Relaxed structures: Pd4Pt2Si3

In Pd4Pt2Si3, a fraction x of the Pd atoms was replaced by Ni. Every composition used one cell of 9 atoms with 4 of these sites, and the atoms and the lattice relaxed.

Pd4Pt2Si3 (Amm2), relaxed in PBE (VASP):
{"group": "Amm2", "cell": {"a": 3.621, "b": 11.254, "c": 6.455}, "sites": [["Pd", "2a", 0, 0, 0.737], ["Pd", "2b", 0.5, 0, 0.3988], ["Pd", "4e", 0.5, 0.1925, 0.7942], ["Pt", "4d", 0, 0.1338, 0.1339], ["Si", "2b", 0.5, 0, 0.0053], ["Si", "4d", 0, 0.1667, 0.5013]]}

NiPd3Pt2Si3 (Amm2), relaxed in r2SCAN (VASP):
{"group": "Amm2", "cell": {"a": 3.603, "b": 11.057, "c": 6.256}, "sites": [["Ni", "2a", 0, 0, 0.7469], ["Pd", "2b", 0.5, 0, 0.4115], ["Pd", "4e", 0.5, 0.184, 0.7791], ["Pt", "4d", 0, 0.1334, 0.1331], ["Si", "2b", 0.5, 0, 0.9978], ["Si", "4d", 0, 0.161, 0.5097]]}

Ni2Pd2Pt2Si3 (Amm2), relaxed in r2SCAN (VASP):
{"group": "Amm2", "cell": {"a": 3.421, "b": 11.175, "c": 6.357}, "sites": [["Ni", "4e", 0.5, 0.1886, 0.7935], ["Pd", "2a", 0, 0, 0.7397], ["Pd", "2b", 0.5, 0, 0.3969], ["Pt", "4d", 0, 0.1397, 0.1332], ["Si", "2b", 0.5, 0, 0.002], ["Si", "4d", 0, 0.1667, 0.504]]}

Ni3PdPt2Si3 (Amm2), relaxed in r2SCAN (VASP):
{"group": "Amm2", "cell": {"a": 3.298, "b": 11.173, "c": 6.35}, "sites": [["Ni", "2b", 0.5, 0, 0.3887], ["Ni", "4e", 0.5, 0.1888, 0.7981], ["Pd", "2a", 0, 0, 0.7285], ["Pt", "4d", 0, 0.1389, 0.1379], ["Si", "2b", 0.5, 0, 0.0048], ["Si", "4d", 0, 0.1658, 0.5031]]}

Ni4Pt2Si3 (Amm2), relaxed in r2SCAN (VASP):
{"group": "Amm2", "cell": {"a": 3.322, "b": 10.938, "c": 6.185}, "sites": [["Ni", "2a", 0, 0, 0.7412], ["Ni", "2b", 0.5, 0, 0.409], ["Ni", "4e", 0.5, 0.1787, 0.7789], ["Pt", "4d", 0, 0.1377, 0.1372], ["Si", "2b", 0.5, 0, 0.9924], ["Si", "4d", 0, 0.1586, 0.5126]]}
